Relaxed structures: Fe7Co3

In Fe7Co3, every Co atom was replaced by Mn, Ni, Pd or Pt. Each began in the structure of Fe7Co3, and the atoms and the lattice relaxed within its symmetry.

Fe7Co3 (P3m1), spin-polarized, relaxed in PBEsol (Quantum ESPRESSO) (doubtful):
{"group": "P3m1", "cell": {"a": 2.434, "c": 19.409}, "sites": [["Co", "1b", "1/3", "2/3", 0.051], ["Co", "1c", "2/3", "1/3", 0.5501], ["Co", "1c", "2/3", "1/3", 0.9483], ["Fe", "1b", "1/3", "2/3", 0.2515], ["Fe", "1b", "1/3", "2/3", 0.4485], ["Fe", "1b", "1/3", "2/3", 0.6512], ["Fe", "1b", "1/3", "2/3", 0.8468], ["Fe", "1c", "2/3", "1/3", 0.1532], ["Fe", "1c", "2/3", "1/3", 0.3505], ["Fe", "1c", "2/3", "1/3", 0.7489]]}

Fe7Co3 (P3m1), spin-polarized, relaxed in vdW-DF2 (VASP):
{"group": "P3m1", "cell": {"a": 2.551, "c": 21.9}, "sites": [["Co", "1b", "1/3", "2/3", 0.046], ["Co", "1c", "2/3", "1/3", 0.5508], ["Co", "1c", "2/3", "1/3", 0.9531], ["Fe", "1b", "1/3", "2/3", 0.2477], ["Fe", "1b", "1/3", "2/3", 0.4525], ["Fe", "1b", "1/3", "2/3", 0.6492], ["Fe", "1b", "1/3", "2/3", 0.8537], ["Fe", "1c", "2/3", "1/3", 0.1454], ["Fe", "1c", "2/3", "1/3", 0.3502], ["Fe", "1c", "2/3", "1/3", 0.7514]]}

Fe7Mn3 (P3m1), relaxed in PBEsol (Quantum ESPRESSO):
{"group": "P3m1", "cell": {"a": 2.436, "c": 19.336}, "sites": [["Fe", "1b", "1/3", "2/3", 0.2512], ["Fe", "1b", "1/3", "2/3", 0.4496], ["Fe", "1b", "1/3", "2/3", 0.6497], ["Fe", "1b", "1/3", "2/3", 0.8485], ["Fe", "1c", "2/3", "1/3", 0.1516], ["Fe", "1c", "2/3", "1/3", 0.3501], ["Fe", "1c", "2/3", "1/3", 0.7493], ["Mn", "1b", "1/3", "2/3", 0.0518], ["Mn", "1c", "2/3", "1/3", 0.5498], ["Mn", "1c", "2/3", "1/3", 0.9484]]}

Fe7Mn3 (P3m1), relaxed in vdW-DF2 (VASP) (doubtful: the cells may be in different spin or electronic states, so their differences needn't come from the stated change):
{"group": "P3m1", "cell": {"a": 2.518, "c": 19.956}, "sites": [["Fe", "1b", "1/3", "2/3", 0.251], ["Fe", "1b", "1/3", "2/3", 0.4499], ["Fe", "1b", "1/3", "2/3", 0.6495], ["Fe", "1b", "1/3", "2/3", 0.8489], ["Fe", "1c", "2/3", "1/3", 0.1513], ["Fe", "1c", "2/3", "1/3", 0.35], ["Fe", "1c", "2/3", "1/3", 0.7494], ["Mn", "1b", "1/3", "2/3", 0.0516], ["Mn", "1c", "2/3", "1/3", 0.5498], ["Mn", "1c", "2/3", "1/3", 0.9486]]}

Fe7Pd3 (P3m1), held on the lattice of Fe7Co3, spin-polarized, relaxed in r2SCAN (VASP):
{"group": "P3m1", "cell": {"a": 2.497, "c": 21.526}, "sites": [["Fe", "1b", "1/3", "2/3", 0.2537], ["Fe", "1b", "1/3", "2/3", 0.4473], ["Fe", "1b", "1/3", "2/3", 0.6507], ["Fe", "1b", "1/3", "2/3", 0.8444], ["Fe", "1c", "2/3", "1/3", 0.1563], ["Fe", "1c", "2/3", "1/3", 0.3507], ["Fe", "1c", "2/3", "1/3", 0.7473], ["Pd", "1b", "1/3", "2/3", 0.0563], ["Pd", "1c", "2/3", "1/3", 0.549], ["Pd", "1c", "2/3", "1/3", 0.9444]]}

Fe7Pd3 (P3m1), held on the lattice of Fe7Co3, spin-polarized, relaxed in PBEsol (Quantum ESPRESSO) (doubtful: it relaxed to a cell whose proportions differ from the given one's by over 8%):
{"group": "P3m1", "cell": {"a": 2.434, "c": 19.413}, "sites": [["Fe", "1b", "1/3", "2/3", 0.2573], ["Fe", "1b", "1/3", "2/3", 0.4414], ["Fe", "1b", "1/3", "2/3", 0.6544], ["Fe", "1b", "1/3", "2/3", 0.8359], ["Fe", "1c", "2/3", "1/3", 0.1659], ["Fe", "1c", "2/3", "1/3", 0.3502], ["Fe", "1c", "2/3", "1/3", 0.7452], ["Pd", "1b", "1/3", "2/3", 0.0598], ["Pd", "1c", "2/3", "1/3", 0.5479], ["Pd", "1c", "2/3", "1/3", 0.942]]}

Fe7Pd3 (P3m1), held on the lattice of Fe7Co3, spin-polarized, relaxed in vdW-DF2 (VASP):
{"group": "P3m1", "cell": {"a": 2.551, "c": 21.884}, "sites": [["Fe", "1b", "1/3", "2/3", 0.2547], ["Fe", "1b", "1/3", "2/3", 0.4464], ["Fe", "1b", "1/3", "2/3", 0.6509], ["Fe", "1b", "1/3", "2/3", 0.8427], ["Fe", "1c", "2/3", "1/3", 0.1584], ["Fe", "1c", "2/3", "1/3", 0.3505], ["Fe", "1c", "2/3", "1/3", 0.7467], ["Pd", "1b", "1/3", "2/3", 0.0574], ["Pd", "1c", "2/3", "1/3", 0.5486], ["Pd", "1c", "2/3", "1/3", 0.9437]]}
